Computed properties of Sc2AgCuS4 (Pm)

The starting structure is that of ScCuS2 (P3m1), with half of the Cu replaced by Ag in one ordered arrangement.

The geometry is from PBEsol (VASP, 500 eV cutoff) under symmetry constraints. Single-point runs followed with the hybrid HSE06 (VASP). Values from the machine-learned potential PET-OMat-S+D3(BJ) follow a separate relaxation.

Computing times, on virtual CPUs of a shared server
Method | k-points | One run
PBEsol (VASP) | 5×7×4 | not given
r2SCAN (GPAW) | 5×7×4 | 6.8 min on 8 CPUs
HSE06 (VASP) | 3×4×3 | not given
PET-OMat-S+D3(BJ) | n/a | under 1 s on 1 CPU
One run is the wall time to compute the 8-atom cell from scratch, at fixed geometry with those k-points, plus any analysis of its bands, orbitals and charges, which differs between methods.

The HSE06 k-mesh misses a band edge, which was reached by a step of 0.20 eV along the PBEsol bands. The formation energy's elemental references include the S8 molecule.

Property | Method and value
Band gap (eV) | PBEsol gives 0.95, HSE06 gives 2.08
Formation energy (eV/atom) | PBEsol gives −1.278, PET-OMat-S+D3(BJ) gives −1.335
Volume per atom (Å³) | PBEsol gives 18.83, PET-OMat-S+D3(BJ) gives 18.89
Bulk modulus (GPa) | PET-OMat-S+D3(BJ) gives 84
Harmonic-mean electron mass (m_e) | PBEsol gives 0.789
Harmonic-mean hole mass (m_e) | PBEsol gives 0.51

In PBEsol the gap is indirect; the valence edge is mainly S p and Cu d; the conduction edge is mainly Sc d.

At 0 K, PET-OMat-S+D3(BJ) finds no imaginary vibration in a supercell of 64 atoms.

The crystal is monoclinic, Pm (No. 6), with a = 6.165 Å, b = 3.750 Å, c = 6.514 Å, β = 90.4°. Its sites are S 1a (0.766, 0, 0.149), 1b (0.195, 1/2, 0.343), 1b (0.748, 1/2, 0.682), 1a (0.229, 0, 0.828); Sc 1b (0.013, 1/2, 0.997), 1a (0.985, 0, 0.506); Cu 1a (0.598, 0, 0.829); Ag 1b (0.581, 1/2, 0.332).